Crystal record: ZnHg2S2Se (P1)

ZnHg2S2Se was modelled from Cd3S2Se (Imm2; itself made from CdS by substitution) by replacing Cd by Hg, then rearranging the S and Se atoms into a pattern of space group Cm, then replacing 33.3% of the Hg by Zn in an ordered pattern.

Our DFT code relaxed the cell in PBEsol, with our DFT code's soft PAW datasets, plane waves to 420 eV, Gaussian smearing of 0.02 eV. A copy was also relaxed with the machine-learned potential PET-OMAD-S.

Computing times, on virtual CPUs of a shared Intel Xeon (Granite Rapids) server
Method | k-points | One run
PBEsol (our DFT code) | 4×5×5 | 3.5 min on 2 CPUs
PBE0 (our DFT code) | 2×3×3 | 6.8 min on 2 CPUs
PET-OMAD-S | n/a | under 1 s on 1 CPU
One run is the wall time to compute the 12-atom cell from scratch, at fixed geometry with those k-points, plus any analysis of its bands, orbitals and charges, which differs between methods.

The formation energy's elemental references include the S8 molecule.

The crystal is triclinic (P1). Its primitive cell in fractional coordinates:
a, b, c = 7.06, 7.063, 7.082 Å; α, β, γ = 119.79°, 80.83°, 108.98°
S 0.8828 0.7988 0.3605
S 0.3848 0.2746 0.311
S 0.3572 0.957 0.6881
S 0.3863 0.6509 0.0088
Se 0.8847 0.479 0.6666
Se 0.853 0.1004 0.9766
Hg 0.5014 0.6743 0.3471
Hg 0.0048 0.1578 0.3224
Hg 0.4906 0.3303 0.669
Hg 0.0068 0.511 0.0169
Zn 0.0089 0.8415 0.6646
Zn 0.4836 0.993 0.9956

Formation energy (eV/atom): PBEsol gives −0.380, PET-OMAD-S gives −0.375
Volume per atom (Å³): PBEsol gives 24.16, PET-OMAD-S gives 24.11
Bulk modulus (GPa): PET-OMAD-S gives 60

It has no band gap in PBEsol. Local-orbital PBE in the program SIESTA disagrees on the volume per atom, giving 25.90 Å³.

At 0 K, PET-OMAD-S finds no imaginary vibration at the zone centre. Its PBEsol energy of mixing from Hg3S2Se and Zn3S2Se in the Cm structure is +9 meV/atom.